Relaxed structures from a DFT study of ZnO (P63mc) with Si on 2.08% of the Zn sites (8.8×10²⁰ cm⁻³); periodic array of neutral dopants, at the undoped r2SCAN lattice

They can include metastable forms, forms that only their symmetry keeps from distorting, and reference structures, such as a clean host or a free molecule. Many lattices were held, and may come from another functional.

A doped cell (48 O, 1 Si and 47 Zn atoms), relaxed in r2SCAN on the undoped crystal's lattice:
96
Lattice="0 0 -10.4233 -9.7064 -5.604 0 -9.7064 5.604 0" pbc="T T T"
Zn -9.664 -3.73 -10.406
Zn -17.769 -0.9 -10.406
Zn -4.879 -0.9 -10.406
Si -1.618 -0.934 -10.402
Zn -12.926 1.829 -10.406
Zn -9.723 1.829 -10.406
Zn -3.278 1.874 -10.406
O -1.618 -0.934 -8.739
O -9.709 -3.754 -8.453
O -6.469 -3.735 -8.451
O -14.56 -0.934 -8.467
O -11.324 -0.937 -8.451
O -8.089 -0.934 -8.467
O -4.836 -0.927 -8.453
O -12.928 1.879 -8.453
O -9.721 1.879 -8.453
O -6.473 1.869 -8.451
O -3.233 1.85 -8.453
O -8.106 4.677 -8.453
Zn -8.074 -4.662 -7.792
Zn -11.324 -4.626 -7.806
Zn -16.172 -1.865 -7.82
Zn -12.947 -1.865 -7.82
Zn -9.701 -1.865 -7.82
Zn -6.476 -1.865 -7.82
Zn -3.274 -1.89 -7.806
Zn -14.56 0.928 -7.82
Zn -11.324 0.917 -7.792
Zn -8.089 0.928 -7.82
Zn -4.868 0.942 -7.792
Zn -9.668 3.714 -7.806
O -3.221 -1.86 -5.86
O -1.618 0.917 -5.86
O -9.721 3.744 -5.86
O -8.093 -4.672 -5.823
O -16.186 -1.861 -5.845
O -12.943 -1.879 -5.845
O -9.705 -1.879 -5.845
O -6.462 -1.861 -5.845
O -14.55 0.938 -5.845
O -11.324 0.939 -5.823
O -8.099 0.938 -5.845
O -4.849 0.932 -5.823
Zn -9.708 -3.736 -5.202
Zn -6.464 -3.732 -5.223
Zn -14.56 -0.934 -5.222
Zn -11.324 -0.942 -5.223
Zn -8.089 -0.934 -5.222
Zn -4.853 -0.935 -5.202
Zn -1.618 -0.934 -5.206
Zn -12.943 1.869 -5.202
Zn -9.706 1.869 -5.202
Zn -6.478 1.872 -5.223
Zn -3.234 1.868 -5.202
Zn -8.089 4.669 -5.202
O -9.723 -3.748 -3.207
O -6.469 -3.735 -3.243
O -14.56 -0.934 -3.238
O -11.324 -0.937 -3.243
O -8.089 -0.934 -3.238
O -4.834 -0.942 -3.207
O -1.618 -0.934 -3.223
O -12.939 1.888 -3.207
O -9.709 1.888 -3.207
O -6.473 1.869 -3.243
O -3.219 1.856 -3.207
O -8.108 4.662 -3.207
Zn -8.076 -4.663 -2.625
Zn -12.942 -1.862 -2.621
Zn -9.707 -1.862 -2.621
Zn -6.476 -1.871 -2.621
Zn -3.228 -1.864 -2.635
Zn -14.565 0.931 -2.621
Zn -11.324 0.919 -2.625
Zn -8.084 0.931 -2.621
Zn -4.866 0.941 -2.625
Zn -1.618 0.925 -2.635
Zn -9.714 3.74 -2.635
Zn -6.466 3.733 -2.621
O -8.094 -4.673 -0.642
O -12.93 -1.9 -0.634
O -9.718 -1.9 -0.634
O -6.438 -1.862 -0.634
O -11.324 0.94 -0.642
O -4.848 0.931 -0.642
O -14.538 0.96 -0.634
O -8.11 0.96 -0.634
O -6.504 3.742 -0.634
O -2.977 -1.719 -0.523
O -1.618 0.636 -0.523
O -9.965 3.885 -0.523
Zn -6.466 -3.733 -0.002
Zn -14.56 -0.934 -0.019
Zn -11.324 -0.94 -0.002
Zn -8.089 -0.934 -0.019
Zn -6.476 1.871 -0.002
